Relaxed structures: BaIrO3

In BaIrO3, one O atom in 18 (site 5 of 5) was replaced by As or Br. All runs used one cell of 30 atoms, in which the atoms and the lattice relaxed.

As substituting for O (site 5 of 5) in BaIrO3 (C2/c), 1 in 18, relaxed in r2SCAN:
30
Lattice="-5.771 -0.0233 -0.0623 -2.868 5.0074 -0.0352 0.1713 0.0097 -14.6996" pbc="T T T"
O -3.939 0.713 -13.899
O -2.5 3.231 -13.87
Ba -5.636 3.36 -13.81
O -1.006 0.699 -13.319
Ir -2.824 1.728 -12.529
O -2.897 0.324 -11.067
As -4.435 2.64 -11.078
Ba -8.508 4.99 -11.12
O -1.661 2.47 -11.036
Ir -2.864 1.717 -9.588
O -1.078 0.668 -8.756
Ba -5.706 3.346 -8.371
O -4.024 0.696 -8.258
O -2.568 3.205 -8.228
Ir -8.523 4.964 -7.406
O -5.858 1.66 -6.303
O -4.321 4.301 -6.279
Ba -2.819 1.665 -5.959
O -7.249 4.234 -5.966
Ir -5.671 3.308 -5.093
O -6.933 2.506 -3.756
Ba 0.039 0.004 -3.675
O -4.366 2.547 -3.725
O -5.618 4.788 -3.737
Ir -5.702 3.308 -2.387
Ba -2.867 1.669 -1.456
O -7.31 4.213 -1.549
O -5.901 1.654 -1.187
O -4.392 4.31 -1.161
Ir -8.601 4.97 -0.138

As substituting for O (site 5 of 5) in BaIrO3 (C2/c), 1 in 18, relaxed in PBEsol:
30
Lattice="-5.7127 -0.0243 -0.0642 -2.838 4.9589 -0.0325 0.164 -0.001 -14.6385" pbc="T T T"
O -3.884 0.68 -13.862
O -2.461 3.155 -13.846
Ba -5.577 3.304 -13.746
O -0.987 0.657 -13.222
Ir -2.796 1.693 -12.486
Ba -8.408 4.922 -11.076
O -2.87 0.306 -11.012
O -1.64 2.439 -11
As -4.417 2.619 -11.03
Ir -2.828 1.694 -9.538
O -1.037 0.658 -8.761
Ba -5.636 3.307 -8.341
O -3.947 0.683 -8.186
O -2.523 3.157 -8.172
Ir -8.431 4.913 -7.374
O -5.838 1.659 -6.304
O -4.326 4.291 -6.288
Ba -2.797 1.653 -5.916
O -7.212 4.194 -5.898
Ir -5.605 3.267 -5.077
Ba 0.032 0.004 -3.66
O -6.858 2.458 -3.738
O -4.304 2.509 -3.709
O -5.543 4.742 -3.722
Ir -5.636 3.267 -2.371
O -7.262 4.192 -1.586
Ba -2.848 1.652 -1.468
O -5.896 1.658 -1.15
O -4.387 4.291 -1.13
Ir -8.513 4.912 -0.138

Br substituting for O (site 5 of 5) in BaIrO3 (C2/c), 1 in 18, relaxed in r2SCAN:
30
Lattice="-5.7525 -0.0724 -0.0005 -2.8152 5.0162 -0.095 0.3266 0.2831 -14.635" pbc="T T T"
O -3.614 1.123 -13.948
Ba -5.383 3.721 -13.75
O -2.341 3.801 -13.542
O -0.665 1.32 -13.214
Ir -2.438 1.967 -12.476
O -2.613 0.448 -11.211
Ba -8.213 5.093 -11.071
Br -4.293 2.831 -11.027
O -1.393 2.571 -10.792
Ir -2.641 1.672 -9.539
O -1.207 0.467 -8.765
O -4.199 0.679 -8.489
Ba -5.655 3.355 -8.331
O -2.524 3.126 -8.078
Ir -2.7 5.038 -7.38
O -5.857 1.746 -6.344
O -4.162 4.37 -6.173
O -7.085 4.467 -5.986
Ba -2.783 1.727 -5.897
Ir -5.604 3.381 -5.091
O -6.877 2.582 -3.773
Ba 0.051 0.089 -3.659
O -4.323 2.612 -3.708
O -5.576 4.839 -3.685
Ir -5.653 3.35 -2.354
Ba -2.822 1.743 -1.485
O -7.348 4.097 -1.494
O -5.805 1.617 -1.257
O -4.385 4.4 -1.089
Ir -5.673 0.029 -0.033

Br substituting for O (site 5 of 5) in BaIrO3 (C2/c), 1 in 18, relaxed in PBEsol:
30
Lattice="-5.6968 -0.0789 0.0125 -2.7814 4.9713 -0.1071 0.3562 0.336 -14.5506" pbc="T T T"
O -3.524 1.19 -13.901
Ba -5.3 3.744 -13.666
O -2.273 3.852 -13.416
O -0.603 1.393 -13.135
Ir -2.386 2.01 -12.41
O -2.566 0.482 -11.164
Br -4.235 2.85 -10.963
Ba -8.118 5.091 -11.006
O -1.354 2.592 -10.711
Ir -2.607 1.683 -9.477
O -1.193 0.456 -8.716
O -4.162 0.673 -8.488
Ba -5.587 3.351 -8.287
O -2.492 3.093 -7.998
Ir -2.653 5.017 -7.355
O -5.801 1.767 -6.336
O -4.09 4.388 -6.105
O -6.975 4.473 -5.949
Ba -2.727 1.734 -5.836
Ir -5.519 3.361 -5.07
O -6.791 2.552 -3.76
O -4.247 2.586 -3.686
O -5.492 4.806 -3.654
Ba 0.075 0.092 -3.638
Ir -5.577 3.313 -2.331
Ba -2.785 1.718 -1.503
O -7.284 4.025 -1.487
O -5.768 1.572 -1.282
O -4.36 4.367 -1.055
Ir -5.615 0.025 -0.015
